NpP (Pm-3m)

NpP was derived from NpSb (P4/mmm) by replacing Sb by P.

VASP relaxed the cell in PBEsol, with PBE PAW potentials (P, Np), a 450 eV cutoff, Gaussian smearing of 0.1 eV. A copy was also relaxed with the hybrid HSE06 (our DFT code).

Computing times, on virtual CPUs of a shared AMD EPYC server
Method | k-points | One run
PBEsol (VASP) | 9×9×11 | not given
mBEEF (VASP) | 9×9×11 | not given
r2SCAN (our DFT code) | 9×9×11 | 24 s on 1 CPU
HSE06 (our DFT code) | 7×7×9 | 2.1 min on 2 CPUs
One run is the wall time to compute the 2-atom cell from scratch, at fixed geometry with those k-points, plus any analysis of its bands, orbitals and charges, which differs between methods.

The cell's proportions changed by 28% as it relaxed. A machine-learned potential finds that this structure, once disturbed, distorts and gains at least 17 meV per atom. The formation energy's elemental references include orthorhombic P. In compounds of U, Np and Pu the orbital moment opposes the spin and is usually the larger, so a spin moment doesn't compare with a measured moment. Several 5f metals to which DFT gives moments, such as δ-Pu and UAl2, really have no magnetic order. Spin-orbit coupling is strong in a 5f shell, and a method leaves it out unless its name or settings say otherwise. PBEsol: Without a Hubbard U, the 5f levels lie too near the Fermi level, and PBEsol's volumes for magnetic 5f compounds are typically 4 to 5% below the measured ones. HSE06: A partly filled 5f shell can settle in one of several states, which need not be the lowest, nor the same in every cell. HSE06 tends to make a metal's bands too wide and its moments too large, so a GGA is often nearer to measurement. Bulk NpP was computed with parallel spins. At its relaxed geometry under PBEsol, the lower of two antiparallel starts ends about 165 meV per magnetic atom higher, and no other order was tried.

data_NpP
_symmetry_space_group_name_H-M 'Pm-3m'
_symmetry_Int_Tables_number 221
_cell_length_a 3.317
_cell_length_b 3.317
_cell_length_c 3.317
_cell_angle_alpha 90
_cell_angle_beta 90
_cell_angle_gamma 90
loop_
_atom_site_label
_atom_site_fract_x
_atom_site_fract_y
_atom_site_fract_z
P1 0.5 0.5 0.5
Np1 0 0 0

At 0 K, PBEsol finds no imaginary vibration at the zone centre, though the machine-learned potential PET-OMat-S finds it unstable, with imaginary vibration in a supercell of 16 atoms (down to 50i cm⁻¹).

Formation energy (eV/atom): PBEsol gives −0.540
Spin moment per atom (μB): PBEsol gives 1.88, HSE06 gives 1.98
Volume per atom (Å³): PBEsol gives 18.25, HSE06 gives 21.17
Bulk modulus (GPa): PBEsol gives 119

It has no band gap in PBEsol, and the states at the Fermi level are mainly Np f. It has none in HSE06 either. r2SCAN in our DFT code disagrees on the formation energy, giving −1.077 eV/atom. rVV10 in our DFT code disagrees on the formation energy, giving −0.837 eV/atom.